Relaxed structures: AlB2N3

In AlB2N3, every Al atom was replaced by Sc, In or Sb. Each began in the structure of AlB2N3, and the atoms and the lattice relaxed within its symmetry.

AlB2N3 (Cmcm), unstable to distortion according to a learned potential, relaxed in rev-vdW-DF2 (VASP):
{"group": "Cmcm", "cell": {"a": 2.662, "b": 14.411, "c": 6.664}, "sites": [["Al", "4c", 0, 0.029, 0.25], ["B", "4c", 0, 0.2978, 0.75], ["B", "4c", 0, 0.3519, 0.25], ["N", "4c", 0, 0.1536, 0.25], ["N", "4c", 0, 0.1974, 0.75], ["N", "4c", 0, 0.4515, 0.25]]}

ScB2N3 (Cmcm), unstable to distortion according to a learned potential, relaxed in rev-vdW-DF2 (VASP):
{"group": "Cmcm", "cell": {"a": 2.703, "b": 15.763, "c": 5.361}, "sites": [["B", "4c", 0, 0.1868, 0.75], ["B", "4c", 0, 0.4552, 0.25], ["N", "4c", 0, 0.0924, 0.75], ["N", "4c", 0, 0.2724, 0.25], ["N", "4c", 0, 0.4545, 0.75], ["Sc", "4c", 0, 0.1325, 0.25]]}

SbB2N3 (Cmcm), held on the lattice of AlB2N3, relaxed in rev-vdW-DF2 (VASP):
{"group": "Cmcm", "cell": {"a": 2.662, "b": 14.412, "c": 6.664}, "sites": [["B", "4c", 0, 0.2999, 0.25], ["B", "4c", 0, 0.3359, 0.75], ["N", "4c", 0, 0.1259, 0.25], ["N", "4c", 0, 0.2404, 0.75], ["N", "4c", 0, 0.3933, 0.25], ["Sb", "4c", 0, 0.011, 0.75]]}
